Relaxed structures: Zr4GaSnN2

One point defect at a time was put into Zr4GaSnN2: Zr-on-Ga antisite; Ga-on-Zr antisite (site 1 of 2); Zr interstitial. The perfect cell has 32 atoms. Its lattice was held, and the atoms relaxed.

A neutral Zr-on-Ga antisite in Zr4GaSnN2 (P-6m2), 32-atom cell, relaxed in r2SCAN:
{"group": "P-6m2", "cell": {"a": 6.562, "c": 14.319}, "sites": [["Ga", "3j", 0.3603, 0.1802, 0], ["N", "2i", "2/3", "1/3", 0.247], ["N", "6n", 0.1637, 0.3274, 0.2454], ["Sn", "1b", 0, 0, 0.5], ["Sn", "3k", 0.0006, 0.5003, 0.5], ["Zr", "1c", "1/3", "2/3", 0], ["Zr", "2g", 0, 0, 0.1501], ["Zr", "2h", "1/3", "2/3", 0.3354], ["Zr", "6n", 0.0012, 0.5006, 0.1617], ["Zr", "6n", 0.3305, 0.1653, 0.3343]]}

A neutral Zr-on-Ga antisite in Zr4GaSnN2 (P-6m2), 32-atom cell, relaxed in PBEsol:
{"group": "P-6m2", "cell": {"a": 6.501, "c": 14.249}, "sites": [["Ga", "3j", 0.0225, 0.5113, 0], ["N", "2h", "1/3", "2/3", 0.2467], ["N", "6n", 0.3381, 0.169, 0.2451], ["Sn", "1f", "2/3", "1/3", 0.5], ["Sn", "3k", 0.1664, 0.3327, 0.5], ["Zr", "1a", 0, 0, 0], ["Zr", "2g", 0, 0, 0.3346], ["Zr", "2i", "2/3", "1/3", 0.1524], ["Zr", "6n", 0.1664, 0.3329, 0.1612], ["Zr", "6n", 0.5013, 0.0025, 0.3338]]}

A neutral Ga-on-Zr antisite (site 1 of 2) in Zr4GaSnN2 (P-6m2), 32-atom cell, relaxed in r2SCAN:
{"group": "P3m1", "cell": {"a": 6.562, "c": 14.319}, "sites": [["Ga", "1b", "1/3", "2/3", 0.001], ["Ga", "1b", "1/3", "2/3", 0.3519], ["Ga", "3d", 0.3578, 0.1789, 0], ["N", "1c", "2/3", "1/3", 0.2453], ["N", "1c", "2/3", "1/3", 0.7583], ["N", "3d", 0.1544, 0.3088, 0.2328], ["N", "3d", 0.1658, 0.3317, 0.7596], ["Sn", "1a", 0, 0, 0.4977], ["Sn", "3d", 0.5037, 0.0074, 0.5023], ["Zr", "1a", 0, 0, 0.1421], ["Zr", "1a", 0, 0, 0.8511], ["Zr", "1b", "1/3", "2/3", 0.6663], ["Zr", "3d", 0.0005, 0.5003, 0.844], ["Zr", "3d", 0.0049, 0.5024, 0.1587], ["Zr", "3d", 0.3283, 0.1642, 0.3273], ["Zr", "3d", 0.3315, 0.1657, 0.6707]]}

A neutral Ga-on-Zr antisite (site 1 of 2) in Zr4GaSnN2 (P-6m2), 32-atom cell, relaxed in PBEsol:
{"group": "P3m1", "cell": {"a": 6.501, "c": 14.249}, "sites": [["Ga", "1b", "1/3", "2/3", 0.0007], ["Ga", "1b", "1/3", "2/3", 0.345], ["Ga", "3d", 0.3446, 0.1723, 0], ["N", "1c", "2/3", "1/3", 0.2443], ["N", "1c", "2/3", "1/3", 0.7579], ["N", "3d", 0.1607, 0.3213, 0.2373], ["N", "3d", 0.1665, 0.3329, 0.7585], ["Sn", "1a", 0, 0, 0.4978], ["Sn", "3d", 0.5023, 0.0047, 0.5016], ["Zr", "1a", 0, 0, 0.1483], ["Zr", "1a", 0, 0, 0.8478], ["Zr", "1b", "1/3", "2/3", 0.6665], ["Zr", "3d", 0.0003, 0.5002, 0.8438], ["Zr", "3d", 0.002, 0.501, 0.1578], ["Zr", "3d", 0.3305, 0.1653, 0.3276], ["Zr", "3d", 0.3325, 0.1663, 0.6706]]}

A neutral Zr interstitial in Zr4GaSnN2 (P-6m2), 32-atom cell, relaxed in r2SCAN:
33
Lattice="6.5623 0 0 -3.2811 5.6831 0 0 0 14.3187" pbc="T T T"
Ga 5.809 0.382 0
Zr 1.488 1.827 0
Ga -0.855 3.099 0
Ga 3.346 3.666 0
Ga 0.063 5.577 0
Zr -1.637 4.672 2.248
Zr 3.302 1.787 2.274
Zr 1.644 4.57 2.255
Zr -0.014 1.784 2.426
N -0.009 3.719 3.546
N 3.283 3.687 3.547
N 1.661 0.839 3.58
N 4.901 0.771 3.561
Zr 1.648 2.737 4.808
Zr 4.913 2.733 4.793
Zr -0.001 5.57 4.795
Zr 3.281 5.556 4.807
Sn -0.002 1.777 7.159
Sn 3.275 1.778 7.159
Sn -1.642 4.607 7.159
Sn 1.638 4.625 7.159
Zr 1.648 2.737 9.511
Zr 4.913 2.733 9.525
Zr -0.001 5.57 9.524
Zr 3.281 5.556 9.512
N 1.661 0.839 10.739
N 4.901 0.771 10.758
N -0.009 3.719 10.773
N 3.283 3.687 10.772
Zr -0.014 1.784 11.892
Zr 3.302 1.787 12.044
Zr 1.644 4.57 12.064
Zr -1.637 4.672 12.07

A neutral Zr interstitial in Zr4GaSnN2 (P-6m2), 32-atom cell, relaxed in PBEsol:
33
Lattice="6.5007 0 0 -3.2503 5.6298 0 0 0 14.2487" pbc="T T T"
Ga 5.687 0.419 0
Zr 1.456 1.799 0
Ga -0.893 3.049 0
Ga 3.273 3.674 0
Ga 0.023 5.486 0
Zr 3.28 1.769 2.255
Zr 1.633 4.539 2.256
Zr -1.616 4.622 2.253
Zr -0.008 1.766 2.406
N 4.864 0.772 3.542
N 3.26 3.646 3.524
N -0.004 3.678 3.527
N 1.655 0.834 3.553
Zr 1.64 2.711 4.775
Zr 4.874 2.704 4.765
Zr 0.007 5.517 4.771
Zr 3.259 5.502 4.778
Sn 0.007 1.759 7.124
Sn 3.25 1.762 7.124
Sn -1.619 4.564 7.124
Sn 1.633 4.58 7.124
Zr 1.64 2.711 9.473
Zr 4.874 2.704 9.483
Zr 0.007 5.517 9.478
Zr 3.259 5.502 9.471
N 1.655 0.834 10.696
N 4.864 0.772 10.707
N 3.26 3.646 10.725
N -0.004 3.678 10.722
Zr -0.008 1.766 11.842
Zr 3.28 1.769 11.994
Zr 1.633 4.539 11.993
Zr -1.616 4.622 11.995
